Crystal record: La3AlGe (Pm-3m)

This crystal was modelled from Gd3AlC (Pm-3m) by replacing Gd by La, then replacing C by Ge.

We optimised the atoms and lattice with plane-wave PBE in VASP, keeping the symmetry. For comparison we relaxed it with the machine-learned potential PET-OMat-S.

Computing times, on virtual CPUs of a shared server
Method | k-points | One run
PBE (VASP) | 8×8×8 | 4.3 min on 1 CPU
PET-OMat-S | n/a | under 1 s on 1 CPU
One run is the wall time to compute the 5-atom cell from scratch, at fixed geometry with those k-points, plus any analysis of its bands, orbitals and charges, which differs between methods.

A machine-learned potential finds that this structure, once disturbed, distorts and gains at least 369 meV per atom. The density of states is a broadened average over interpolated bands, and can be 20% or more from the value at the Fermi level itself.

Cubic, Pm-3m (No. 221), with a = 5.723 Å
Ge 1b (1/2, 1/2, 1/2)
Al 1a (0, 0, 0)
La 3c (0, 1/2, 1/2)

Formation energy (eV/atom): PBE gives −0.104, PET-OMat-S gives −0.106
Volume per atom (Å³): PBE gives 37.49, PET-OMat-S gives 37.53
Bulk modulus (GPa): PBE gives 39, PET-OMat-S gives 35
Density of states at E_F (states/eV per atom): PBE gives 1.11
Shear modulus (GPa): PBE gives 20, PET-OMat-S gives 24
Debye temperature from elasticity (K): PBE gives 207, PET-OMat-S gives 226
Highest phonon at Γ (cm⁻¹): PBE gives 201, PET-OMat-S gives 201

It has no band gap in PBE. SCAN in the program GPAW has no result, as it didn't converge within the allowed steps.

At 0 K, PBE finds it unstable, with imaginary vibration at the zone centre (down to 60i cm⁻¹).